Sr2CoSi2O7 (P-421m)

The starting structure is that of Ca2CoSi2O7 (P-421m), with Ca replaced by Sr.

Method
VASP relaxed the atoms and the lattice in PBE+U, with PBE PAW potentials (O, Si, Co, Sr_sv), a 520 eV cutoff, Gaussian smearing of 0.05 eV, U = 3.32 eV on Co d and 3×3×4 k-points along the computed cell's own vectors. r2SCAN was run once at that geometry, with no U, from the same starting spins. The spins are collinear and spin–orbit coupling is left out, so no moment has an orbital part. An atom's moment is the part within a sphere round it, so the atoms' moments needn't add up to the cell's. In a test, such moments on V to Ni lay typically 0.2 to 0.4 μB from measured ordered moments. In a test, a search of spin orders like the one below ended with antiparallel spins for three in four known antiferromagnets, and with parallel ones for seven in eight ferromagnets.

Computing times, on virtual CPUs of a shared server
Method | k-points | Work | Runs | Total CPU time
PBE+U (VASP) | 3×3×4 | 1 cell of 24 atoms, relaxed | 4 | 60 min
r2SCAN (VASP) | 3×3×4 | 1 cell of 24 atoms, fixed geometry | 1 | 31 min
A total includes any relaxation, mostly from another method's geometry, and further runs for band edges, spin states, other properties or references, whose cells and meshes can differ.

The PBE+U formation energy is against the pure elements, each relaxed by the same method but with no U on Co. It includes the fitted corrections of Wang et al. (2021) that the Materials Project uses: −0.687 eV for each O and −1.638 eV for each Co. In a test on known compounds, such values lay typically 0.05 eV per atom from measured enthalpies, and over 0.18 in one case of ten. It doesn't show whether the crystal is stable against other compounds.

Structure
The crystal is tetragonal (P-421m). Its 24-atom cell in fractional coordinates:
a, b, c = 8.104, 8.104, 5.229 Å; α, β, γ = 90°, 90°, 90°
O 0 0.5 0.8369
O 0.5 0 0.1631
O 0.1396 0.3604 0.2553
O 0.3604 0.8604 0.7447
O 0.8604 0.6396 0.2553
O 0.6396 0.1396 0.7447
O 0.0798 0.191 0.8002
O 0.191 0.9202 0.1998
O 0.9202 0.809 0.8002
O 0.809 0.0798 0.1998
O 0.5798 0.309 0.1998
O 0.691 0.5798 0.8002
O 0.4202 0.691 0.1998
O 0.309 0.4202 0.8002
Si 0.1384 0.3616 0.9461
Si 0.3616 0.8616 0.0539
Si 0.8616 0.6384 0.9461
Si 0.6384 0.1384 0.0539
Co 0 0 0
Co 0.5 0.5 0
Sr 0.3335 0.1665 0.5068
Sr 0.1665 0.6665 0.4932
Sr 0.6665 0.8335 0.5068
Sr 0.8335 0.3335 0.4932

Spin moments in μB, in the same order of atoms:
PBE+U: 0.00 0.00 0.00 0.00 0.00 0.00 0.04 0.04 0.04 0.04 −0.04 −0.04 −0.04 −0.04 0.00 0.00 0.00 0.00 2.71 −2.71 0.00 0.00 0.00 0.00
r2SCAN: 0.00 0.00 0.00 0.00 0.00 0.00 0.05 0.05 0.05 0.05 −0.05 −0.05 −0.05 −0.05 0.00 0.00 0.00 0.00 2.66 −2.66 0.00 0.00 0.00 0.00

Results
Property | Method and value
Net spin moment of the 24-atom cell | PBE+U gives 0.00 μB, r2SCAN gives 0.00 μB
Formation energy | PBE+U gives −3.100 eV/atom
Volume | PBE+U gives 14.31 Å³ per atom

In PBE+U the state given has antiparallel spins that cancel, and a gap at the computed k-points. Its spins started with sizes of 4 μB on Co. The crystal was first relaxed from a start with parallel spins, and one other pattern of signs was then tried at that geometry. That lay 4 meV per atom of Co below the first state, so it was relaxed in its turn and is the one given. The first had parallel spins, with a net moment of 6.00 μB for this cell. So small a difference leaves the true order open. The relaxation kept the symmetry of the atoms and their starting spins. Any distortions of under 0.02 Å were then averaged out.

Experiment
The measured lattice constant a is 8.03 Å at 295 K (quoted by Sazonov et al., 2017), while PBE+U gives 8.104 Å. The measured lattice constant c is 5.16 Å at 295 K (quoted by Sazonov et al., 2017), while PBE+U gives 5.229 Å. The measured ordered moment of Co is 2.86 μB at 2 K (Dutta et al., 2023; it includes the orbital moment), while PBE+U gives 2.71 μB. The measured saturation moment per atom is 0.2917 μB at 2 K (Dutta et al., 2023; it includes the orbital moment).